Crystal record: Cs2Tl2NiPdSe4 (Pmn21)

This crystal was derived from CsKPdSe2 (Imm2) by replacing K by Tl, then making a 2 + 2 superlattice of Pd and Ni (010) planes (on the ordered crystal's own axes).

Method
We optimised the atoms and lattice with plane-wave HSE06 in our DFT code, keeping the symmetry. For comparison we relaxed it with r2SCAN (our DFT code).

Computing times, on virtual CPUs of a shared AMD EPYC server
Method | k-points | One run
HSE06 (our DFT code) | 5×2×1 | 2 min on 4 CPUs
r2SCAN (our DFT code) | 5×2×1 | 86 s on 2 CPUs
r2SCAN+rVV10 (our DFT code) | 5×2×1 | 34 s on 2 CPUs
r2SCAN-L (VASP) | 5×2×1 | not given
Hartree-Fock (VASP) | 3×1×1 | not given
One run is the wall time to compute the 20-atom cell from scratch, at fixed geometry with those k-points, plus any analysis of its bands, orbitals and charges, which differs between methods.

The properties listed below are for a state with no moment on Ni. Spin-orbit coupling is left out of the properties listed below, though the crystal holds Tl.

Structure
{"space_group": "Pmn21 (No. 31)", "abc_angstrom": [3.707, 16.448, 10.038], "angles": [90, 90, 90], "sites": [["Tl", "2a", 0, 0.8748, 0.5908], ["Tl", "2a", 0, 0.3776, 0.5776], ["Se", "2a", 0, 0.9694, 0.3254], ["Se", "2a", 0, 0.4747, 0.3125], ["Se", "2a", 0, 0.2747, 0.3161], ["Se", "2a", 0, 0.784, 0.3239], ["Ni", "2a", 0, 0.1232, 0.8254], ["Pd", "2a", 0, 0.6253, 0.8142], ["Cs", "2a", 0, 0.8771, 0.9955], ["Cs", "2a", 0, 0.3716, 0.9864]]}

Properties
Band gap (eV): HSE06 gives 1.06, r2SCAN gives 0.46
Formation energy (eV/atom): HSE06 gives −0.707, r2SCAN gives −0.690
Volume per atom (Å³): HSE06 gives 30.60, r2SCAN gives 30.17
Harmonic-mean electron mass (m_e): r2SCAN gives 0.641

In HSE06 the gap is indirect. Hartree-Fock typically makes a semiconductor's gap 5.9 eV too wide. Hartree-Fock in the program VASP disagrees on the band gap, giving 6.23 eV. Local-orbital PBEsol in the program SIESTA disagrees on the band gap, giving 0.09 eV.

Stability
At 0 K, PBEsol in our DFT code finds a vibration that is very soft or unstable.